Relaxed structures: Zr2Ga

Films of Zr2Ga with (101) faces were cut to different thicknesses. Each has the bulk's composition, and bare surfaces. The in-plane lattice was held at the bulk's, and all atoms relaxed.

The (101) surface of Zr2Ga (I4/mcm), 4.2 Å film, relaxed in PBEsol:
6
Lattice="5.4038 0 0 -1.3433 5.2342 0 0 0 15.8986" pbc="T T F"
Ga 0.644 3.692 6.684
Zr 3.342 2.726 6.756
Zr 0.618 0.904 7.49
Zr 3.412 0.162 8.408
Zr -0.655 3.574 9.142
Ga 2.042 2.608 9.214

The (101) surface of Zr2Ga (I4/mcm), 6.3 Å film, relaxed in PBEsol:
9
Lattice="5.4038 0 0 -1.3433 5.2342 0 0 0 17.9887" pbc="T T F"
Zr 3.498 2.747 6.728
Ga 0.808 3.593 6.797
Zr 0.689 0.741 7.415
Zr 3.506 0.2 8.644
Ga 2 2.61 8.994
Zr -0.708 3.469 9.345
Zr 0.516 0.875 10.573
Ga 3.249 1.699 11.192
Zr 1.761 4.095 11.26

The (101) surface of Zr2Ga (I4/mcm), 8.4 Å film, relaxed in PBEsol:
12
Lattice="5.4038 0 0 -1.3433 5.2342 0 0 0 20.0788" pbc="T T F"
Zr 3.382 2.663 6.693
Ga 0.714 3.585 6.793
Zr 0.648 0.777 7.437
Zr 3.444 0.199 8.556
Ga 1.988 2.632 9.036
Zr -0.713 3.439 9.335
Zr 0.682 0.776 10.744
Ga 3.385 1.584 11.042
Zr 1.929 4.017 11.523
Zr -0.679 3.439 12.642
Ga 4.659 0.631 13.286
Zr 1.992 1.553 13.386

The (101) surface of Zr2Ga (I4/mcm), 10.5 Å film, relaxed in PBEsol:
15
Lattice="5.4038 0 0 -1.3433 5.2342 0 0 0 22.1689" pbc="T T F"
Zr 3.403 2.724 6.698
Ga 0.738 3.599 6.803
Zr 0.675 0.783 7.412
Zr 3.484 0.219 8.57
Ga 2.017 2.639 9.034
Zr -0.687 3.459 9.353
Zr 0.684 0.797 10.678
Ga 3.382 1.617 11.084
Zr 1.915 4.035 11.491
Zr -0.57 3.368 12.816
Ga 4.711 0.549 13.135
Zr 2.002 1.368 13.598
Zr 1.904 4.022 14.757
Ga -0.788 4.783 15.366
Zr 4.449 1.913 15.471
